Crystal record: V4AlGa5 (P1)

This crystal was built from V2Al3 (C2/m) by replacing 83.3% of the Al by Ga in an ordered pattern.

We optimised the atoms and lattice with plane-wave r2SCAN in VASP. For comparison we relaxed it with PBEsol (GPAW) and the machine-learned potential PET-MAD-S 1.6.

Computing times, on virtual CPUs of a shared Intel Xeon server
Method | k-points | One run
r2SCAN (VASP) | 7×7×5 | not given
r2SCAN (GPAW) | 7×7×5 | 5.7 min on 8 CPUs
PBEsol (GPAW) | 7×7×5 | 2.8 min on 6 CPUs
v2-sregTM (VASP) | 7×7×5 | not given
PET-MAD-S 1.6 | n/a | under 1 s on 1 CPU
One run is the wall time to compute the 10-atom cell from scratch, at fixed geometry with those k-points, plus any analysis of its bands, orbitals and charges, which differs between methods.

The density of states is a broadened average over interpolated bands, and can be 20% or more from the value at the Fermi level itself. The k-mesh alone can make changes of about 3% in the density of states, so its trend here is hardly resolved.

The crystal is triclinic (P1). Its primitive cell in POSCAR format:
V4AlGa5
1.0
4.5556 -1.6979 0.0384
0.1778 1.6973 4.6174
0.0006 -6.7899 0.0002
Ga Al V
5 1 4
Direct
0.0014 0.0003 0.9988
0.9957 0.0021 0.5027
0.5944 0.7827 0.2971
0.5914 0.7722 0.7951
0.4065 0.2218 0.2035
0.4078 0.2156 0.7022
0.1701 0.6153 0.1121
0.1714 0.6161 0.6105
0.8309 0.3884 0.8907
0.8305 0.3853 0.3873

At 0 K, PET-MAD-S 1.6 finds no imaginary vibration in a supercell of 80 atoms. Its r2SCAN energy of mixing from V2Al3 and V2Ga3 in the C2/m structure is −4 meV/atom.

Formation energy (eV/atom): r2SCAN gives −0.209, PBEsol gives −0.205, PET-MAD-S 1.6 gives −0.201
Volume per atom (Å³): r2SCAN gives 14.28, PBEsol gives 14.26, PET-MAD-S 1.6 gives 14.25
Bulk modulus (GPa): PET-MAD-S 1.6 gives 123
Density of states within 0.4 eV of E_F (states/eV per atom): r2SCAN gives 0.43, PBEsol gives 0.51

It has no band gap in r2SCAN, and the states at the Fermi level are mainly V d.